Relaxed structures: AgGaSe2

The amount of Fe in AgGaSe2 was varied, by putting it in place of one Ga atom in cells of 40 and 16 atoms. In each cell the atoms and the lattice relaxed.

AgGaSe2 (I-42d), relaxed in PBEsol+U (VASP):
{"group": "I-42d", "cell": {"a": 5.918, "c": 11.106}, "sites": [["Ag", "4a", 0, 0, 0], ["Ga", "4b", 0, 0, 0.5], ["Se", "8d", 0.225, 0.75, 0.625]]}

Fe substituting for Ga in AgGaSe2 (I-42d), 10% Fe, spin-polarized, relaxed in HSE06 (our DFT code):
{"group": "I-4", "cell": {"a": 13.462, "c": 11.081}, "sites": [["Ag", "2b", 0, 0, 0.5], ["Ag", "2c", 0, 0.5, 0.25], ["Ag", "8g", 0.0983, 0.6994, 0.9975], ["Ag", "8g", 0.0986, 0.1992, 0.7514], ["Fe", "2a", 0, 0, 0], ["Ga", "2d", 0, 0.5, 0.75], ["Ga", "8g", 0.1003, 0.7003, 0.4996], ["Ga", "8g", 0.1013, 0.2008, 0.2513], ["Se", "8g", 0.036, 0.3561, 0.6257], ["Se", "8g", 0.043, 0.8366, 0.3746], ["Se", "8g", 0.0584, 0.865, 0.8755], ["Se", "8g", 0.0635, 0.3434, 0.1252], ["Se", "8g", 0.2382, 0.7561, 0.6232]]}

Fe substituting for Ga in AgGaSe2 (I-42d), 10% Fe, spin-polarized, relaxed in PBEsol (our DFT code):
{"group": "I-4", "cell": {"a": 13.201, "c": 11.096}, "sites": [["Ag", "2b", 0, 0, 0.5], ["Ag", "2c", 0, 0.5, 0.25], ["Ag", "8g", 0.0971, 0.1992, 0.7533], ["Ag", "8g", 0.0975, 0.6998, 0.9961], ["Fe", "2a", 0, 0, 0], ["Ga", "2d", 0, 0.5, 0.75], ["Ga", "8g", 0.1004, 0.7007, 0.4991], ["Ga", "8g", 0.102, 0.1999, 0.2508], ["Se", "8g", 0.0393, 0.354, 0.626], ["Se", "8g", 0.0449, 0.8404, 0.3736], ["Se", "8g", 0.0565, 0.8638, 0.878], ["Se", "8g", 0.0602, 0.3449, 0.1253], ["Se", "8g", 0.242, 0.7543, 0.6226]]}

Fe substituting for Ga in AgGaSe2 (I-42d), 10% Fe, spin-polarized, relaxed in r2SCAN (our DFT code):
{"group": "I-4", "cell": {"a": 13.427, "c": 11.016}, "sites": [["Ag", "2b", 0, 0, 0.5], ["Ag", "2c", 0, 0.5, 0.25], ["Ag", "8g", 0.0977, 0.6996, 0.9962], ["Ag", "8g", 0.0978, 0.1992, 0.7523], ["Fe", "2a", 0, 0, 0], ["Ga", "2d", 0, 0.5, 0.75], ["Ga", "8g", 0.1006, 0.7005, 0.4994], ["Ga", "8g", 0.1016, 0.2006, 0.2514], ["Se", "8g", 0.0363, 0.3556, 0.6259], ["Se", "8g", 0.0434, 0.8373, 0.3743], ["Se", "8g", 0.0583, 0.865, 0.8759], ["Se", "8g", 0.0629, 0.3436, 0.1253], ["Se", "8g", 0.2393, 0.7558, 0.6227]]}

Fe substituting for Ga in AgGaSe2 (I-42d), 25% Fe, spin-polarized, relaxed in HSE06 (our DFT code):
16
Lattice="-3.0058 3.0078 -5.5449 3.0058 -3.0078 -5.5449 -6.0142 -6.0181 0" pbc="T T T"
Fe -3.008 -6.017 -8.316
Ag -6.014 -3.01 -8.299
Se -4.527 -4.75 -6.937
Se -1.518 -1.325 -6.935
Ag -8.976 -3.001 -5.545
Ag -3.051 -3.018 -5.545
Ga -5.992 0.015 -5.544
Ga -0.021 -0.016 -5.544
Se -1.31 -4.51 -4.161
Se 1.309 -1.507 -4.161
Se -7.3 -4.522 -4.147
Se -4.727 -1.498 -4.147
Ga -0.001 -3.008 -2.776
Ag -3.006 -0.001 -2.787
Se -4.494 -4.277 -1.392
Se -1.489 -1.684 -1.39

Fe substituting for Ga in AgGaSe2 (I-42d), 25% Fe, spin-polarized, relaxed in PBEsol (our DFT code):
16
Lattice="-2.9369 2.944 -5.5333 2.9369 -2.944 -5.5333 -5.8863 -5.9006 0" pbc="T T T"
Fe -2.946 -5.897 -8.298
Ag -5.883 -2.953 -8.242
Se -4.407 -4.633 -6.941
Se -1.486 -1.361 -6.921
Ag -8.75 -2.952 -5.537
Ag -3.016 -2.955 -5.537
Ga -5.86 0 -5.534
Ga -0.02 -0.007 -5.534
Se -1.35 -4.42 -4.15
Se 1.343 -1.474 -4.15
Se -7.166 -4.415 -4.116
Se -4.6 -1.491 -4.116
Ga -0.003 -2.947 -2.775
Ag -2.94 -0.003 -2.819
Se -4.422 -4.218 -1.408
Se -1.457 -1.589 -1.388

Fe substituting for Ga in AgGaSe2 (I-42d), 25% Fe, spin-polarized, relaxed in r2SCAN (our DFT code):
16
Lattice="-2.9957 2.9996 -5.5077 2.9957 -2.9996 -5.5077 -5.9937 -6.0015 0" pbc="T T T"
Fe -2.997 -6.001 -8.259
Ag -5.993 -3.001 -8.227
Se -4.512 -4.736 -6.895
Se -1.516 -1.335 -6.889
Ag -8.927 -2.994 -5.51
Ag -3.06 -3.009 -5.51
Ga -5.969 0.014 -5.506
Ga -0.024 -0.015 -5.506
Se -7.279 -4.509 -4.112
Se -1.319 -4.496 -4.136
Se -4.708 -1.494 -4.112
Se 1.318 -1.504 -4.136
Ga -0.001 -3 -2.761
Ag -2.996 -0.001 -2.779
Se -4.479 -4.266 -1.388
Se -1.481 -1.666 -1.381

Fe substituting for Ga in AgGaSe2 (I-42d), 25% Fe, spin-polarized, relaxed in PBEsol+U (VASP):
16
Lattice="-2.9496 2.9546 -5.5518 2.9496 -2.9546 -5.5518 -5.8995 -5.9097 0" pbc="T T T"
Fe -2.95 -5.91 -8.326
Ag -5.899 -2.955 -8.296
Se -4.438 -4.618 -6.946
Se -1.49 -1.354 -6.945
Ag -8.799 -2.952 -5.552
Ag -3 -2.958 -5.552
Ga -5.879 0.013 -5.551
Ga -0.02 -0.013 -5.551
Se -7.208 -4.44 -4.151
Se -1.34 -4.429 -4.169
Se -4.591 -1.47 -4.151
Se 1.34 -1.481 -4.169
Ga 0 -2.955 -2.784
Ag -2.95 0 -2.795
Se -4.412 -4.246 -1.395
Se -1.459 -1.601 -1.393
